Cd2YAsO6 (R3)

This crystal was built from Mg2YBiO6 (R3) by replacing Mg by Cd, then replacing Bi by As.

Structure relaxed by r2SCAN in our DFT code. Also run on that structure: G0W0@r2SCAN (VASP). Relaxed separately: PBEsol (our DFT code).

Computing times, on virtual CPUs of a shared AMD EPYC server
Method | k-points | One run
r2SCAN (our DFT code) | 6×6×6 | 65 s on 1 CPU
PBEsol (our DFT code) | 6×6×6 | 34 s on 1 CPU
r2SCAN (our DFT code, second run) | 6×6×6 | 36 s on 1 CPU
HSE06 (our DFT code) | 3×3×3 | 30 s on 1 CPU
M05-2X (VASP) | 3×3×3 | not given
G0W0@r2SCAN (VASP) | 3×3×3 | not given
QSGW (VASP) | 2×2×2 | not given
G0W0+BSE (VASP) | 6×6×6 | not given
One run is the wall time to compute the 10-atom cell from scratch, at fixed geometry with those k-points, plus any analysis of its bands, orbitals and charges, which differs between methods. The time of a method with +BSE in its name includes its semilocal bands and screening, but not the run whose gap it borrows.

The G0W0@r2SCAN gap is rough, as its basis and k-mesh aren't fully converged.

Property | r2SCAN | G0W0@r2SCAN | PBEsol
Band gap (eV) | 2.50 | 3.60 | 1.89
Formation energy (eV/atom) | −1.974 | n/a | −1.827
Volume per atom (Å³) | 12.10 | n/a | 12.04
Mean static permittivity | 19.7 | n/a | 20.5
Bulk modulus (GPa) | n/a | n/a | 158
Harmonic-mean electron mass (m_e) | 0.303 | n/a | 0.284

In r2SCAN the gap is direct; the valence edge is mainly O p; the conduction edge is mainly Cd s and O s. QSGW tends to overestimate gaps. The self-consistent QSGW in the program VASP gives a band gap of 4.54 eV. M05-2X typically makes a semiconductor's gap 2.1 eV too wide. The hybrid M05-2X in the program VASP disagrees on the band gap, giving 7.05 eV. Excitons were added by the Bethe-Salpeter equation (G0W0+BSE, in VASP), on r2SCAN bands moved rigidly to the gap of G0W0@r2SCAN. The equation's k-mesh and limited bands can put its refractive index 5% off, or 10% near the absorption edge. Too narrow a borrowed gap puts the excitons too low by as much, and an index too high. In G0W0+BSE, the mean refractive index at 589 nm is 2.10.

At 0 K, r2SCAN finds no imaginary vibration at the zone centre.

The crystal is trigonal (R3). Its primitive cell in fractional coordinates:
a, b, c = 5.629, 5.629, 5.629 Å; α, β, γ = 58.21°, 58.21°, 58.21°
O 0.3933 0.7459 0.1908
O 0.7459 0.1908 0.3933
O 0.1908 0.3933 0.7459
O 0.6356 0.3083 0.8442
O 0.3083 0.8442 0.6356
O 0.8442 0.6356 0.3083
Cd 0.7451 0.7451 0.7451
Cd 0.2414 0.2414 0.2414
Y 0.011 0.011 0.011
As 0.5154 0.5154 0.5154